Ba4Y2ScSbSe10 (Cm)

This crystal was built from Ba2YInSe5 (Cmc21) by replacing 50% of the In by Sc in an ordered pattern, then replacing In by Sb.

How was it computed?
VASP relaxed the cell in r2SCAN, with PBE PAW potentials (Sc_sv, Se, Y_sv, Sb, Ba_sv_GW), a 520 eV cutoff, Gaussian smearing of 0.02 eV. That geometry also served for the hybrid HSE06 (VASP).

Computing times, on virtual CPUs of a shared Intel Xeon server
Method | k-points | One run
r2SCAN (VASP) | 5×5×2 | 4.9 min on 16 CPUs
HSE06 (VASP) | 3×3×1 | 6.6 min on 12 CPUs
One run is the wall time to compute the 18-atom cell from scratch, at fixed geometry with those k-points, plus any analysis of its bands, orbitals and charges, which differs between methods.

What does the calculation predict?
Property | Method and value
Band gap (eV) | r2SCAN gives 1.38, HSE06 gives 1.74
Formation energy (eV/atom) | r2SCAN gives −1.981
Volume per atom (Å³) | r2SCAN gives 30.33
Harmonic-mean electron mass (m_e) | r2SCAN gives 0.504

In r2SCAN the gap is indirect; the valence edge is mainly Se p. PBEsol in the program GPAW disagrees on the band gap, giving 0.89 eV.

What is known of its stability?
At 0 K, the machine-learned potential PET-OMat-S finds almost no stiffness against one strain.

Where are the atoms?
data_Ba4Y2ScSbSe10
_symmetry_space_group_name_H-M 'Cm'
_symmetry_Int_Tables_number 8
_cell_length_a 18.047
_cell_length_b 4.385
_cell_length_c 13.795
_cell_angle_alpha 90
_cell_angle_beta 90
_cell_angle_gamma 90
loop_
_atom_site_label
_atom_site_fract_x
_atom_site_fract_y
_atom_site_fract_z
Se1 0.3671 0 0.5058
Se2 0.6283 0 0.0066
Se3 0.2822 0 0.8491
Se4 0.7185 0 0.3465
Se5 0.3222 0 0.1197
Se6 0.6783 0 0.6209
Se7 0.5092 0 0.2283
Se8 0.4885 0 0.7417
Se9 0.0581 0 0.4351
Se10 0.9468 0 0.9556
Y1 0.2125 0 0.4814
Y2 0.7876 0 0.9861
Sc1 0.4698 0 0.0521
Sb1 0.5317 0 0.5533
Ba1 0.1415 0 0.1959
Ba2 0.8584 0 0.6971
Ba3 0.1065 0 0.8227
Ba4 0.893 0 0.3161